Relaxed structures: Y3Ge6N11

Biaxial strain was applied to Y3Ge6N11 in the (001) plane. Positive strain is tensile. Indices refer to the conventional cell of the ordered crystal (P4bm). The atoms and the rest of the lattice relaxed, so that the only stress is the imposed one.

Y3Ge6N11 (P4bm), unstable to distortion according to a learned potential, relaxed in PBEsol (VASP):
{"group": "P4bm", "cell": {"a": 10.232, "c": 5.097}, "sites": [["Ge", "4c", 0.1209, 0.6209, 0.0442], ["Ge", "8d", 0.0797, 0.7931, 0.5273], ["N", "2b", 0, 0.5, 0.1084], ["N", "4c", 0.1484, 0.6484, 0.6899], ["N", "8d", 0.0799, 0.1839, 0.6764], ["N", "8d", 0.0865, 0.7894, 0.1658], ["Y", "2a", 0, 0, 0.9649], ["Y", "4c", 0.1829, 0.3171, 0.9744]]}

Y3Ge6N11 (P4bm), +0.5% biaxial strain in the (001) plane, relaxed in PBEsol (VASP):
{"group": "P4bm", "cell": {"a": 10.283, "c": 5.094}, "sites": [["Ge", "4c", 0.1211, 0.6211, 0.0457], ["Ge", "8d", 0.081, 0.7942, 0.528], ["N", "2b", 0, 0.5, 0.0987], ["N", "4c", 0.1522, 0.6522, 0.6933], ["N", "8d", 0.0782, 0.1837, 0.6767], ["N", "8d", 0.0873, 0.7892, 0.1666], ["Y", "2a", 0, 0, 0.9653], ["Y", "4c", 0.1836, 0.3164, 0.9708]]}

Y3Ge6N11 (P4bm), +1% biaxial strain in the (001) plane, relaxed in PBEsol (VASP):
{"group": "P4bm", "cell": {"a": 10.334, "c": 5.09}, "sites": [["Ge", "4c", 0.1212, 0.6212, 0.047], ["Ge", "8d", 0.082, 0.7952, 0.5287], ["N", "2b", 0, 0.5, 0.089], ["N", "4c", 0.1555, 0.6555, 0.6962], ["N", "8d", 0.0767, 0.1834, 0.6771], ["N", "8d", 0.088, 0.789, 0.1673], ["Y", "2a", 0, 0, 0.9655], ["Y", "4c", 0.1842, 0.3158, 0.9678]]}

Y3Ge6N11 (P4bm), +1.5% biaxial strain in the (001) plane, relaxed in PBEsol (VASP):
{"group": "P4bm", "cell": {"a": 10.385, "c": 5.084}, "sites": [["Ge", "4c", 0.1212, 0.6212, 0.0481], ["Ge", "8d", 0.0829, 0.796, 0.5294], ["N", "2b", 0, 0.5, 0.0798], ["N", "4c", 0.1582, 0.6582, 0.6986], ["N", "8d", 0.0755, 0.1831, 0.6775], ["N", "8d", 0.0885, 0.7886, 0.1679], ["Y", "2a", 0, 0, 0.9656], ["Y", "4c", 0.1849, 0.3151, 0.9654]]}

Y3Ge6N11 (P4bm), +1.5% biaxial strain in the (001) plane, other dimensions held, relaxed in PBEsol (VASP):
{"group": "P4bm", "cell": {"a": 10.385, "c": 5.097}, "sites": [["Ge", "4c", 0.1214, 0.6214, 0.0482], ["Ge", "8d", 0.0831, 0.7961, 0.5294], ["N", "2b", 0, 0.5, 0.0774], ["N", "4c", 0.1587, 0.6587, 0.6995], ["N", "8d", 0.0753, 0.1831, 0.6775], ["N", "8d", 0.0886, 0.7886, 0.1685], ["Y", "2a", 0, 0, 0.9655], ["Y", "4c", 0.1848, 0.3152, 0.9644]]}
